Relaxed structures: V6GaRh

In V6GaRh, a fraction x of the Ga atoms was replaced by Co. Every composition used one cell of 16 atoms with 2 of these sites, and the atoms and the lattice relaxed.

V12GaCoRh2 (Fm-3), relaxed in PBEsol (Quantum ESPRESSO):
{"group": "Fm-3", "cell": {"a": 9.375}, "sites": [["Co", "4a", 0, 0, 0], ["Ga", "4b", 0, 0, 0.5], ["Rh", "8c", 0.25, 0.25, 0.25], ["V", "48h", 0, 0.1246, 0.2462]]}
